Monoclinic Li3Co2AgO6 from first principles

Li3Co2AgO6 was built from Li3Co2CuO6 (C2/m) by replacing Cu by Ag.

We optimised the atoms and lattice with plane-wave PBEsol in VASP, keeping the symmetry. For comparison we relaxed it with the machine-learned potential SevenNet-0.

Computing times, on virtual CPUs of a shared server
Method | k-points | One run
PBEsol (VASP) | 10×5×10 | 2.8 min on 16 CPUs
SevenNet-0 | n/a | under 1 s on 1 CPU
One run is the wall time to compute the 12-atom cell from scratch, at fixed geometry with those k-points, plus any analysis of its bands, orbitals and charges, which differs between methods.

The density of states is a broadened average over interpolated bands, and can be 20% or more from the value at the Fermi level itself. The orbitals' densities at the program's own Fermi level add up to more than the PBEsol density of states. Two such values in three are over 10% too low, and some by half. PBEsol often misses the gap of magnetic compounds like this one. The spins were started parallel, and another order may lie lower.

Property | PBEsol | SevenNet-0
Formation energy (eV/atom) | −1.323 | n/a
Spin moment per atom (μB) | 0.03 | n/a
Volume per atom (Å³) | 9.16 | 9.73
Bulk modulus (GPa) | n/a | 84
Density of states within 0.4 eV of E_F (states/eV per atom) | 0.54 | n/a

It has no band gap in PBEsol, and the states at the Fermi level are mainly Co d and O p.

At 0 K, SevenNet-0 finds no imaginary vibration in a supercell of 24 atoms.

{"space_group": "C2/m (No. 12)", "abc_angstrom": [14.245, 2.81, 5.565], "angles": [90, 99.48, 90], "sites": [["Li", "4i", 0.8166, 0, 0.1432], ["Li", "2d", 0, 0.5, 0.5], ["O", "4i", 0.6797, 0, 0.1178], ["O", "4i", 0.0463, 0, 0.289], ["O", "4i", 0.3131, 0, 0.4228], ["Co", "4i", 0.1764, 0, 0.3417], ["Ag", "2b", 0, 0.5, 0]]}